Relaxed structures: Cd2SeTe

In Cd2SeTe, one Cd atom in 16 (next to 1 Se and 3 Te) was replaced by Mg, Zn or Bi. All runs used one cell of 32 atoms, in which the atoms and the lattice relaxed.

Cd2SeTe (P3m1), relaxed in r2SCAN:
{"group": "P3m1", "cell": {"a": 4.49, "c": 14.656}, "sites": [["Cd", "1a", 0, 0, 0.2658], ["Cd", "1a", 0, 0, 0.7344], ["Cd", "1c", "2/3", "1/3", 0.0006], ["Cd", "1c", "2/3", "1/3", 0.4998], ["Se", "1a", 0, 0, 0.4472], ["Se", "1c", "2/3", "1/3", 0.6816], ["Te", "1a", 0, 0, 0.9285], ["Te", "1c", "2/3", "1/3", 0.1938]]}

Cd2SeTe (P3m1), relaxed in PBEsol:
{"group": "P3m1", "cell": {"a": 4.446, "c": 14.52}, "sites": [["Cd", "1a", 0, 0, 0.2656], ["Cd", "1a", 0, 0, 0.7347], ["Cd", "1c", "2/3", "1/3", 0.0008], ["Cd", "1c", "2/3", "1/3", 0.4997], ["Se", "1a", 0, 0, 0.447], ["Se", "1c", "2/3", "1/3", 0.6817], ["Te", "1a", 0, 0, 0.9287], ["Te", "1c", "2/3", "1/3", 0.1935]]}

Mg substituting for Cd (next to 1 Se and 3 Te) in Cd2SeTe (P3m1), 1 in 16, relaxed in r2SCAN:
{"group": "P3m1", "cell": {"a": 8.97, "c": 14.635}, "sites": [["Cd", "1a", 0, 0, 0.7343], ["Cd", "1b", "1/3", "2/3", 0.0004], ["Cd", "1b", "1/3", "2/3", 0.4995], ["Cd", "3d", 0.3329, 0.1664, 0.0017], ["Cd", "3d", 0.3334, 0.1667, 0.4992], ["Cd", "3d", 0.5001, 0.0002, 0.7345], ["Cd", "3d", 0.5007, 0.0014, 0.2647], ["Mg", "1a", 0, 0, 0.2691], ["Se", "1a", 0, 0, 0.4445], ["Se", "1b", "1/3", "2/3", 0.6816], ["Se", "3d", 0.0001, 0.5, 0.4466], ["Se", "3d", 0.3332, 0.1666, 0.6811], ["Te", "1a", 0, 0, 0.9284], ["Te", "1b", "1/3", "2/3", 0.1936], ["Te", "3d", 0.3274, 0.1637, 0.1951], ["Te", "3d", 0.5003, 0.0007, 0.9289]]}

Mg substituting for Cd (next to 1 Se and 3 Te) in Cd2SeTe (P3m1), 1 in 16, relaxed in PBEsol:
{"group": "P3m1", "cell": {"a": 8.885, "c": 14.509}, "sites": [["Cd", "1a", 0, 0, 0.7344], ["Cd", "1b", "1/3", "2/3", 0.0009], ["Cd", "1b", "1/3", "2/3", 0.4993], ["Cd", "3d", 0.3329, 0.1665, 0.0014], ["Cd", "3d", 0.3341, 0.167, 0.4994], ["Cd", "3d", 0.5, 0, 0.7349], ["Cd", "3d", 0.5008, 0.0017, 0.2643], ["Mg", "1a", 0, 0, 0.2698], ["Se", "1a", 0, 0, 0.4463], ["Se", "1b", "1/3", "2/3", 0.6815], ["Se", "3d", 0, 0.5, 0.4462], ["Se", "3d", 0.3334, 0.1667, 0.6815], ["Te", "1a", 0, 0, 0.9283], ["Te", "1b", "1/3", "2/3", 0.1936], ["Te", "3d", 0.3281, 0.164, 0.1943], ["Te", "3d", 0.5002, 0.0003, 0.929]]}

Zn substituting for Cd (next to 1 Se and 3 Te) in Cd2SeTe (P3m1), 1 in 16, relaxed in r2SCAN:
{"group": "P3m1", "cell": {"a": 8.941, "c": 14.584}, "sites": [["Cd", "1a", 0, 0, 0.7345], ["Cd", "1b", "1/3", "2/3", 0.5007], ["Cd", "1b", "1/3", "2/3", 0.9975], ["Cd", "3d", 0.0004, 0.5002, 0.2649], ["Cd", "3d", 0.3305, 0.1652, 0.4968], ["Cd", "3d", 0.3308, 0.1654, 0.005], ["Cd", "3d", 0.5008, 0.0016, 0.7346], ["Se", "1a", 0, 0, 0.4355], ["Se", "1b", "1/3", "2/3", 0.6832], ["Se", "3d", 0.0007, 0.5003, 0.4469], ["Se", "3d", 0.3322, 0.1661, 0.6796], ["Te", "1a", 0, 0, 0.9288], ["Te", "1b", "1/3", "2/3", 0.1914], ["Te", "3d", 0.3186, 0.1593, 0.199], ["Te", "3d", 0.5018, 0.0035, 0.9298], ["Zn", "1a", 0, 0, 0.2657]]}

Zn substituting for Cd (next to 1 Se and 3 Te) in Cd2SeTe (P3m1), 1 in 16, relaxed in PBEsol:
{"group": "P3m1", "cell": {"a": 8.856, "c": 14.453}, "sites": [["Cd", "1a", 0, 0, 0.7347], ["Cd", "1b", "1/3", "2/3", 0.5006], ["Cd", "1b", "1/3", "2/3", 0.9975], ["Cd", "3d", 0.0003, 0.5001, 0.2646], ["Cd", "3d", 0.3305, 0.1653, 0.4968], ["Cd", "3d", 0.3307, 0.1654, 0.0051], ["Cd", "3d", 0.5008, 0.0016, 0.7349], ["Se", "1a", 0, 0, 0.4357], ["Se", "1b", "1/3", "2/3", 0.6833], ["Se", "3d", 0.0006, 0.5003, 0.4467], ["Se", "3d", 0.3323, 0.1662, 0.6797], ["Te", "1a", 0, 0, 0.9288], ["Te", "1b", "1/3", "2/3", 0.1911], ["Te", "3d", 0.3187, 0.1594, 0.1988], ["Te", "3d", 0.5019, 0.0037, 0.9299], ["Zn", "1a", 0, 0, 0.2656]]}

Bi substituting for Cd (next to 1 Se and 3 Te) in Cd2SeTe (P3m1), 1 in 16, spin-polarized, relaxed in r2SCAN:
{"group": "P3m1", "cell": {"a": 8.98, "c": 14.908}, "sites": [["Bi", "1a", 0, 0, 0.2881], ["Cd", "1a", 0, 0, 0.7252], ["Cd", "1b", "1/3", "2/3", 0.0061], ["Cd", "1b", "1/3", "2/3", 0.4974], ["Cd", "3d", 0.0043, 0.5021, 0.736], ["Cd", "3d", 0.333, 0.1665, 0.992], ["Cd", "3d", 0.3451, 0.1726, 0.506], ["Cd", "3d", 0.5017, 0.0035, 0.2646], ["Se", "1a", 0, 0, 0.4831], ["Se", "1b", "1/3", "2/3", 0.6768], ["Se", "3d", 0.3396, 0.1698, 0.6846], ["Se", "3d", 0.5007, 0.0014, 0.4436], ["Te", "1a", 0, 0, 0.9206], ["Te", "1b", "1/3", "2/3", 0.196], ["Te", "3d", 0.0059, 0.503, 0.9271], ["Te", "3d", 0.34, 0.17, 0.1841]]}

Bi substituting for Cd (next to 1 Se and 3 Te) in Cd2SeTe (P3m1), 1 in 16, spin-polarized, relaxed in PBEsol:
{"group": "P3m1", "cell": {"a": 8.934, "c": 14.701}, "sites": [["Bi", "1a", 0, 0, 0.2686], ["Cd", "1a", 0, 0, 0.7289], ["Cd", "1b", "1/3", "2/3", 0.0044], ["Cd", "1b", "1/3", "2/3", 0.5001], ["Cd", "3d", 0.0023, 0.5011, 0.7334], ["Cd", "3d", 0.0026, 0.5013, 0.2703], ["Cd", "3d", 0.3351, 0.1676, 0.9915], ["Cd", "3d", 0.3386, 0.1693, 0.5053], ["Se", "1a", 0, 0, 0.4657], ["Se", "1b", "1/3", "2/3", 0.6805], ["Se", "3d", 0.3362, 0.1681, 0.6854], ["Se", "3d", 0.5004, 0.0009, 0.4482], ["Te", "1a", 0, 0, 0.9249], ["Te", "1b", "1/3", "2/3", 0.1958], ["Te", "3d", 0.0058, 0.5029, 0.9269], ["Te", "3d", 0.3533, 0.1767, 0.1848]]}
